Crystal record: RhAgCu2 (Pmm2)

This crystal was modelled from CoAgCu2 (Pmm2; itself made from NiCu by substitution) by replacing Co by Rh.

Method
PBEsol: plane-wave DFT (VASP), gave the structure
PET-OMat-S: machine-learned potential, relaxed for itself

Computing times, on virtual CPUs of a shared Intel Xeon server
Method | k-points | One run
PBEsol (VASP) | 16×10×9 | 2.4 min on 1 CPU
PET-OMat-S | n/a | under 1 s on 1 CPU
One run is the wall time to compute the 4-atom cell from scratch, at fixed geometry with those k-points, plus any analysis of its bands, orbitals and charges, which differs between methods.

The Fermi velocity is from interpolated bands, which at times puts it 10 to 20% too low. The density of states is a broadened average over interpolated bands, and can be 20% or more from the value at the Fermi level itself.

Properties
Property | PBEsol | PET-OMat-S
Formation energy (eV/atom) | 0.180 | 0.166
Volume per atom (Å³) | 13.45 | 14.11
Bulk modulus (GPa) | n/a | 138
Density of states at E_F (states/eV per atom) | 0.76 | n/a
Mean Fermi velocity (10⁵ m/s) | 3.7 | n/a

It has no band gap in PBEsol, and the states at the Fermi level are mainly Rh d.

Stability
At 0 K, PET-OMat-S finds no imaginary vibration in a supercell of 64 atoms. In PBEsol it is unstable against its elements.

Structure
The crystal is orthorhombic, Pmm2 (No. 25), with a = 2.670 Å, b = 4.271 Å, c = 4.717 Å. Its sites are Rh 1c (1/2, 0, 0.335); Cu 1d (1/2, 1/2, 0.016), 1b (0, 1/2, 0.484); Ag 1a (0, 0, 0.832).